Relaxed structures: MgIn2N2

Films of MgIn2N2 with (11-20) faces were cut to different thicknesses. Each has the bulk's composition, and bare surfaces. Indices refer to the conventional cell of the ordered crystal (R-3m). The in-plane lattice was held at the bulk's, and all atoms relaxed.

MgIn2N2 (R-3m), relaxed in PBE (VASP):
{"group": "R-3m", "cell": {"a": 3.336, "c": 23.288}, "sites": [["In", "6c", 0, 0, 0.4391], ["Mg", "3a", 0, 0, 0], ["N", "6c", 0, 0, 0.2772]]}

The (11-20) surface of MgIn2N2 (R-3m), 5.0 Å film, relaxed in PBE (VASP):
15
Lattice="7.998 0 0 -1.3917 5.6085 0 0 0 16.3363" pbc="T T F"
In 2.481 0.134 6.375
In 4.126 5.474 6.375
N 0.881 1.467 6.596
N 5.726 4.142 6.596
Mg -0.696 2.804 6.671
Mg 0 0 8.168
N 6.134 1.283 8.168
In 1.91 2.674 8.168
In 4.696 2.934 8.168
N 0.472 4.326 8.168
N 0.881 1.467 9.74
Mg -0.696 2.804 9.665
N 5.726 4.142 9.74
In 2.481 0.134 9.961
In 4.126 5.474 9.961

The (11-20) surface of MgIn2N2 (R-3m), 6.7 Å film, relaxed in PBE (VASP):
20
Lattice="7.998 0 0 -1.3917 5.6085 0 0 0 18.0044" pbc="T T F"
In 2.558 0.154 6.354
In 4.049 5.455 6.354
N 0.943 1.478 6.617
N 5.663 4.13 6.617
Mg -0.696 2.804 6.798
Mg 0 0 7.799
N 6.175 1.27 7.955
N 0.431 4.338 7.955
In 1.9 2.682 8.179
In 4.707 2.926 8.179
In 5.403 0.122 9.825
In 1.204 5.487 9.825
N 1.127 1.534 10.049
N 5.479 4.074 10.049
Mg -0.696 2.804 10.205
Mg 0 0 11.207
N 6.359 1.326 11.387
N 0.248 4.282 11.387
In 4.745 2.651 11.651
In 1.862 2.958 11.651

The (11-20) surface of MgIn2N2 (R-3m), 8.3 Å film, relaxed in PBE (VASP):
25
Lattice="7.998 0 0 -1.3917 5.6085 0 0 0 19.6726" pbc="T T F"
In 2.498 0.072 6.369
In 4.109 5.537 6.369
N 0.895 1.4 6.604
N 5.712 4.209 6.604
Mg -0.696 2.804 6.766
Mg 0 0 8.058
N 6.197 1.389 8.066
In 1.929 2.598 8.119
In 4.677 3.01 8.119
N 0.41 4.219 8.066
In 5.42 0.194 9.836
N 1.007 1.408 9.836
Mg -0.696 2.804 9.836
N 5.6 4.201 9.836
In 1.186 5.415 9.836
Mg 0 0 11.614
N 6.197 1.389 11.607
In 1.929 2.598 11.554
In 4.677 3.01 11.554
N 0.41 4.219 11.607
Mg -0.696 2.804 12.907
N 0.895 1.4 13.069
N 5.712 4.209 13.069
In 2.498 0.072 13.304
In 4.109 5.537 13.304

The (11-20) surface of MgIn2N2 (R-3m), 10.0 Å film, relaxed in PBE (VASP):
30
Lattice="7.998 0 0 -1.3917 5.6085 0 0 0 21.3407" pbc="T T F"
In 2.524 0.095 6.322
In 4.082 5.514 6.322
N 0.918 1.418 6.595
N 5.688 4.19 6.595
Mg -0.696 2.804 6.773
Mg 0 0 7.941
N 6.17 1.35 7.962
N 0.436 4.259 7.962
In 1.917 2.609 8.127
In 4.689 2.999 8.127
In 5.392 0.221 9.765
In 1.214 5.387 9.765
N 1.024 1.394 9.887
N 5.582 4.215 9.887
Mg -0.696 2.804 10.073
Mg 0 0 11.268
N 6.278 1.411 11.453
N 0.329 4.198 11.453
In 1.91 2.583 11.576
In 4.697 3.026 11.576
In 5.385 0.195 13.214
In 1.222 5.413 13.214
N 1.132 1.454 13.379
Mg -0.696 2.804 13.4
N 5.474 4.154 13.379
Mg 0 0 14.568
N 6.384 1.386 14.746
N 0.222 4.223 14.746
In 4.778 2.71 15.019
In 1.828 2.899 15.019
